Relaxed structures: Ba2ZrTiO6

In Ba2ZrTiO6, every Zr atom was replaced by Sn, Hf or Pb. Each began in the structure of Ba2ZrTiO6, and the atoms and the lattice relaxed within its symmetry.

Ba2HfTiO6 (Fm-3m), relaxed in LAK (VASP):
{"group": "Fm-3m", "cell": {"a": 8.228}, "sites": [["Ba", "8c", 0.25, 0.25, 0.25], ["Hf", "4a", 0, 0, 0], ["O", "24e", 0, 0, 0.2554], ["Ti", "4b", 0, 0, 0.5]]}

Ba2PbTiO6 (Fm-3m), relaxed in LDA (GPAW):
{"group": "Fm-3m", "cell": {"a": 8.164}, "sites": [["Ba", "8c", 0.25, 0.25, 0.25], ["O", "24e", 0, 0, 0.2615], ["Pb", "4a", 0, 0, 0], ["Ti", "4b", 0, 0, 0.5]]}

Ba2PbTiO6 (Fm-3m), relaxed in LAK (VASP):
{"group": "Fm-3m", "cell": {"a": 8.36}, "sites": [["Ba", "8c", 0.25, 0.25, 0.25], ["O", "24e", 0, 0, 0.2381], ["Pb", "4b", 0, 0, 0.5], ["Ti", "4a", 0, 0, 0]]}
